Crystal record: LiAuTaCl6 (R3)

This crystal was derived from AgAuReCl6 (R3; itself made from ReAg2Cl6 by substitution) by replacing Ag by Li, then replacing Re by Ta.

Method
Structure relaxed by rev-vdW-DF2 in the program VASP.

Computing times, on virtual CPUs of a shared server
Method | k-points | One run
rev-vdW-DF2 (VASP) | 6×6×6 | 2.2 min on 6 CPUs
One run is the wall time to compute the 9-atom cell from scratch, at fixed geometry with those k-points, plus any analysis of its bands, orbitals and charges, which differs between methods.

A machine-learned potential finds that this structure, once disturbed, distorts and gains at least 18 meV per atom. The density of states is a broadened average over interpolated bands, and can be 20% or more from the value at the Fermi level itself.

Structure
data_LiAuTaCl6
_symmetry_space_group_name_H-M 'R3'
_symmetry_Int_Tables_number 146
_cell_length_a 6.421
_cell_length_b 6.421
_cell_length_c 17.42
_cell_angle_alpha 90
_cell_angle_beta 90
_cell_angle_gamma 120
loop_
_atom_site_label
_atom_site_fract_x
_atom_site_fract_y
_atom_site_fract_z
Cl1 0.2846 0.3446 0.0943
Cl2 0.0179 0.3614 0.254
Li1 0 0 0.1894
Ta1 0 0 0.5129
Au1 0 0 0.7528

Properties
Method | Formation energy (eV/atom) | Volume per atom (Å³) | Density of states at E_F (states/eV per atom)
rev-vdW-DF2 | −1.197 | 23.04 | 0.63

It has no band gap in rev-vdW-DF2, and the states at the Fermi level are mainly Ta d.